Computed properties of Ga3Al5 (Cmmm)

The starting structure is a calculated one from the Alexandria database (agm003290888).

Method
Our DFT code relaxed the cell in r2SCAN, with our DFT code's soft PAW datasets, plane waves to 500 eV, Gaussian smearing of 0.1 eV. A copy was also relaxed with the hybrid HSE06 (our DFT code) and PBEsol (our DFT code).

Computing times, on virtual CPUs of a shared AMD EPYC server
Method | k-points | One run
r2SCAN (our DFT code) | 7×7×9 | 35 s on 1 CPU
PBEsol (our DFT code) | 7×7×9 | 32 s on 1 CPU
TM (VASP) | 7×7×9 | not given
SCAN (GPAW) | 7×7×9 | not given
HSE06 (our DFT code) | 6×6×7 | 32 s on 4 CPUs
HISS+SOC (our DFT code) | 6×6×7 | 1.7 min on 12 CPUs
One run is the wall time to compute the 8-atom cell from scratch, at fixed geometry with those k-points, plus any analysis of its bands, orbitals and charges, which differs between methods.

The resistivity is only the part that phonons cause in a perfect, ordered crystal, by the Boltzmann equation with harmonic phonons and no thermal expansion. In tests, half of 74 compounds measured 1.1 to 2 times r2SCAN's value, or 1.2 to 2.1 times PBEsol's, in part from their defects. A quarter measured more, carbides often several times as much, and a few about a third less than was computed. The mean over directions is the inverse of the mean conductivity, and is near a polycrystal's value. HSE06 tends to make a metal's bands too wide and its moments too large, so a GGA is often nearer to measurement.

Structure
data_Ga3Al5
_symmetry_space_group_name_H-M 'Cmmm'
_symmetry_Int_Tables_number 65
_cell_length_a 7.814
_cell_length_b 7.918
_cell_length_c 4.239
_cell_angle_alpha 90
_cell_angle_beta 90
_cell_angle_gamma 90
loop_
_atom_site_label
_atom_site_fract_x
_atom_site_fract_y
_atom_site_fract_z
Al1 0 0.5 0
Al2 0.25 0.25 0
Al3 0.2482 0 0.5
Ga1 0 0 0
Ga2 0 0.2551 0.5

Stability
At 0 K, r2SCAN finds no imaginary vibration in a supercell of 96 atoms. In r2SCAN it is unstable against its elements.

Properties
Method | Formation energy (eV/atom) | Volume per atom (Å³) | Resistivity from phonons at 300 K (mean over directions), in μΩ cm | Bulk modulus (GPa)
r2SCAN | 0.077 | 16.39 | 5.10 | n/a
HSE06 | 0.042 | 16.83 | n/a | 68
PBEsol | 0.020 | 16.59 | 5.46 | 70

It has no band gap in r2SCAN, and the states at the Fermi level are mainly Al p, Ga p and Al s. It has none in HSE06 or HISS+SOC either.